Relaxed structures: Ta2NbCN2

In Ta2NbCN2, one Nb atom in 6 was replaced by Sb or Hf. All runs used one cell of 36 atoms, in which the atoms and the lattice relaxed.

Sb substituting for Nb in Ta2NbCN2 (P1), 1 in 6, relaxed in PBE:
36
Lattice="-5.9223 2.5576 4.5802 5.926 5.3022 -0.0071 -5.9241 2.7383 -4.591" pbc="T T T"
Ta -5.924 2.737 -4.535
Ta -4.44 5.347 -3.061
Ta -1.481 5.381 -3.082
N -2.974 6.941 -2.81
N -0.008 6.938 -2.821
C -8.887 4.285 -1.815
C -5.924 4.287 -1.82
C -3.004 4.323 -1.799
C 0.044 4.332 -1.798
Nb -4.508 2.664 -1.544
Sb -1.475 2.773 -1.48
Nb -4.442 7.99 -1.548
Nb -1.481 7.977 -1.539
Ta -8.907 5.308 -0.015
Ta -5.891 5.32 -0.016
Ta -2.947 5.333 0.033
N -8.867 7.36 -0.008
N -5.925 7.365 -0.015
N -2.954 7.364 -0.004
N -0.016 7.357 0.006
N -3.066 2.008 0.054
N 0.103 2.014 0.053
Ta -0.002 5.321 0.051
Ta 2.938 5.293 0.061
Ta -4.445 2.59 1.537
Ta -1.477 2.589 1.541
Ta -4.438 7.895 1.488
Ta -1.479 7.977 1.519
N -9.029 4.208 1.657
N -5.776 4.218 1.653
N -2.936 4.213 1.749
N 0.001 4.211 1.765
C -2.942 6.893 2.78
C -0.012 6.885 2.783
Nb -4.372 5.249 3.031
Nb -1.474 5.254 3.042

Hf substituting for Nb in Ta2NbCN2 (P1), 1 in 6, relaxed in PBE:
36
Lattice="-5.89 2.5671 4.5499 5.8913 5.3118 -0.0045 -5.8909 2.7429 -4.5561" pbc="T T T"
Ta -5.891 2.766 -4.516
Ta -4.422 5.368 -3.041
Ta -1.473 5.369 -3.042
N -2.951 6.972 -2.808
N -0.002 6.97 -2.809
C -8.84 4.311 -1.778
C -5.894 4.315 -1.779
C -2.976 4.333 -1.8
C 0.029 4.333 -1.804
Nb -4.436 2.695 -1.529
Hf -1.472 2.675 -1.523
Nb -4.418 8.005 -1.536
Nb -1.473 8.002 -1.537
N -2.964 2.068 0.015
N 0.017 2.07 0.015
Ta -8.839 5.333 0.038
Ta -5.888 5.333 0.04
Ta -2.946 5.332 0.029
Ta 0.003 5.331 0.026
Ta 2.942 5.333 0.035
N -8.83 7.381 -0.008
N -5.889 7.38 -0.013
N -2.945 7.372 -0.016
N -0.003 7.372 -0.011
Ta -4.416 2.609 1.516
Ta -1.473 2.612 1.536
Ta -4.414 7.934 1.5
Ta -1.469 7.916 1.499
N -8.855 4.205 1.746
N -5.866 4.202 1.747
N -2.941 4.22 1.75
N 0 4.225 1.751
C -2.938 6.881 2.758
C 0.002 6.878 2.763
Nb -4.397 5.263 3.02
Nb -1.469 5.259 3.02
